Relaxed structures: Nb2N

In Nb2N, every Nb atom was replaced by Mo or W. Each began in the structure of Nb2N, and the atoms and the lattice relaxed within its symmetry.

Nb2N (Pnnm), relaxed in r2SCAN:
{"group": "Pnnm", "cell": {"a": 4.915, "b": 5.424, "c": 3.03}, "sites": [["N", "2a", 0, 0, 0], ["Nb", "4g", 0.2417, 0.3385, 0]]}

Nb2N (Pnnm), relaxed in PBEsol:
{"group": "Pnnm", "cell": {"a": 4.876, "b": 5.371, "c": 3.022}, "sites": [["N", "2a", 0, 0, 0], ["Nb", "4g", 0.2431, 0.3386, 0]]}

Nb2N (Pnnm), relaxed in r2SCAN+SOC:
{"group": "Pnnm", "cell": {"a": 4.915, "b": 5.424, "c": 3.029}, "sites": [["N", "2a", 0, 0, 0], ["Nb", "4g", 0.2416, 0.3384, 0]]}

Mo2N (Pnnm), relaxed in r2SCAN:
{"group": "Pnnm", "cell": {"a": 4.836, "b": 5.184, "c": 2.904}, "sites": [["Mo", "4g", 0.2356, 0.3228, 0], ["N", "2a", 0, 0, 0]]}

Mo2N (Pnnm), relaxed in PBEsol:
{"group": "Pnnm", "cell": {"a": 4.789, "b": 5.128, "c": 2.909}, "sites": [["Mo", "4g", 0.2375, 0.3272, 0], ["N", "2a", 0, 0, 0]]}

Mo2N (Pnnm), relaxed in r2SCAN+SOC:
{"group": "Pnnm", "cell": {"a": 4.836, "b": 5.185, "c": 2.903}, "sites": [["Mo", "4g", 0.2358, 0.3225, 0], ["N", "2a", 0, 0, 0]]}

W2N (Pnnm), relaxed in r2SCAN:
{"group": "Pnnm", "cell": {"a": 4.844, "b": 5.244, "c": 2.891}, "sites": [["N", "2a", 0, 0, 0], ["W", "4g", 0.2298, 0.3183, 0]]}

W2N (Pnnm), relaxed in PBEsol:
{"group": "Pnnm", "cell": {"a": 4.826, "b": 5.193, "c": 2.891}, "sites": [["N", "2a", 0, 0, 0], ["W", "4g", 0.2312, 0.3216, 0]]}

W2N (Pnnm), relaxed in r2SCAN+SOC:
{"group": "Pnnm", "cell": {"a": 4.852, "b": 5.242, "c": 2.886}, "sites": [["N", "2a", 0, 0, 0], ["W", "4g", 0.2294, 0.3185, 0]]}

W2N (Pnnm), held on the lattice of Nb2N, relaxed in r2SCAN:
{"group": "Pnnm", "cell": {"a": 4.915, "b": 5.425, "c": 3.029}, "sites": [["N", "2a", 0, 0, 0], ["W", "4g", 0.2321, 0.31, 0]]}

W2N (Pnnm), held on the lattice of Nb2N, relaxed in PBEsol:
{"group": "Pnnm", "cell": {"a": 4.876, "b": 5.371, "c": 3.022}, "sites": [["N", "2a", 0, 0, 0], ["W", "4g", 0.2339, 0.3144, 0]]}

W2N (Pnnm), held on the lattice of Nb2N, relaxed in r2SCAN+SOC:
{"group": "Pnnm", "cell": {"a": 4.915, "b": 5.424, "c": 3.029}, "sites": [["N", "2a", 0, 0, 0], ["W", "4g", 0.2317, 0.3103, 0]]}
